Na2O6BrCl (Cm)

This crystal was built from Cs2O6BrCl (Cm; itself made from CsO3Br by substitution) by replacing Cs by Na.

PBEsol: plane-wave DFT (VASP), gave the structure
PBE0@PBE: hybrid DFT (GPAW), at the PBEsol geometry
r2SCAN: meta-GGA DFT (VASP), at the PBEsol geometry

Computing times, on virtual CPUs of a shared server
Method | k-points | One run
PBEsol (VASP) | 7×7×3 | not given
r2SCAN (VASP) | 7×7×3 | not given
PBE0@PBE (GPAW) | 4×4×2 | 2.5 min on 4 CPUs
One run is the wall time to compute the 10-atom cell from scratch, at fixed geometry with those k-points, plus any analysis of its bands, orbitals and charges, which differs between methods.

An atom moved by 0.9 Å as the cell relaxed, so its bonds may not be those that it was built with. The cell's proportions changed by 29% as it relaxed. The formation energy's elemental references include the Br2 molecule.

Monoclinic, Cm (No. 8), with a = 6.218 Å, b = 5.975 Å, c = 9.076 Å, β = 107.0°
O 4b (0.320, 0.200, 0.715), 2a (0.561, 0, 0.932), 4b (0.310, 0.218, 0.199), 2a (0.570, 0, 0.443)
Cl 2a (0.473, 0, 0.760)
Br 2a (0.489, 0, 0.251)
Na 2a (0.955, 0, 0.070), 2a (0.952, 0, 0.589)

Na has 5 O at 2.36 to 2.53 Å; Br has 3 O at 1.67 to 1.69 Å; Cl has 3 O at 1.49 to 1.51 Å.

Property | Method and value
Band gap (eV) | PBEsol gives 3.80, PBE0@PBE gives 5.99, r2SCAN gives 4.22
Formation energy (eV/atom) | PBEsol gives −0.703
Volume per atom (Å³) | PBEsol gives 16.12

In PBEsol the gap is direct; the valence edge is mainly O p; the conduction edge is mainly O p and Br p. The machine-learned potential SevenNet-l3i5 has no result, as it relaxes the crystal to another structure.